Computed properties of V8NiPd (Cmmm)

This crystal was built from Ti4Pd (I4/mmm) by replacing Ti by V, then replacing 50% of the Pd by Ni in an ordered pattern.

We optimised the atoms and lattice with plane-wave r2SCAN in our DFT code, keeping the symmetry. For comparison we relaxed it with the hybrid HSE06 (our DFT code) and PBEsol (our DFT code).

Computing times, on virtual CPUs of a shared AMD EPYC server
Method | k-points | One run
r2SCAN (our DFT code) | 8×8×8 | 1.9 min on 1 CPU
PBEsol (our DFT code) | 8×8×8 | 62 s on 1 CPU
SCAN+rVV10 (VASP) | 8×8×8 | not given
r2SCAN+rVV10 (our DFT code) | 8×8×8 | 69 s on 1 CPU
HSE03 (our DFT code) | 8×8×8 | 58 s on 12 CPUs
HSE06 (our DFT code) | 8×8×8 | 70 s on 12 CPUs
PBEsol+DMFT (w2dynamics) | 8×8×8 | not given
One run is the wall time to compute the 10-atom cell from scratch, at fixed geometry with those k-points, plus any analysis of its bands, orbitals and charges, which differs between methods. DMFT's k-points and times are for primitive cells, which can have fewer atoms, and one run covers its bands and all the iterations of its loop.

The properties listed below are for a state with no moment on Ni. HSE06 tends to make a metal's bands too wide and its moments too large, so a GGA is often nearer to measurement. The density of states is a broadened average over interpolated bands, and can be 20% or more from the value at the Fermi level itself.

The crystal is orthorhombic, Cmmm (No. 65), with a = 4.226 Å, b = 14.754 Å, c = 4.219 Å. Its sites are V 4i (0, 0.1998, 0), 4j (0, 0.2990, 1/2), 4i (0, 0.3963, 0), 4j (0, 0.1036, 1/2); Ni 2a (0, 0, 0); Pd 2c (0, 1/2, 1/2).

Property | Method and value
Formation energy (eV/atom) | r2SCAN gives −0.061, HSE06 gives −0.064, PBEsol gives −0.065
Volume per atom (Å³) | r2SCAN gives 13.15, HSE06 gives 12.98, PBEsol gives 12.90
Bulk modulus (GPa) | PBEsol gives 206
Density of states within 0.4 eV of E_F (states/eV per atom) | r2SCAN gives 1.24, HSE06 gives 0.86, PBEsol gives 1.29
Shear modulus (GPa) | PBEsol gives 34
Debye temperature from elasticity (K) | PBEsol gives 310

It has no band gap in r2SCAN, and the states at the Fermi level are mainly V d. It has none in HSE03 or HSE06 either. Dynamical mean-field theory (PBEsol+DMFT in w2dynamics; U = 8.5 eV and J = 0.93 eV on Ni d; U = 5.1 eV and J = 0.7 eV on Pd d; U = 4.9 eV and J = 0.64 eV on V d) describes the paramagnet at 600 K. Such results depend on U and J. The paramagnet is a Fermi liquid. It has a mass enhancement of 1.4 and no large unscreened d moment.

At 0 K, r2SCAN finds no imaginary vibration at the zone centre, though HSE06 finds it unstable, with imaginary vibration at the zone centre (down to 44i cm⁻¹).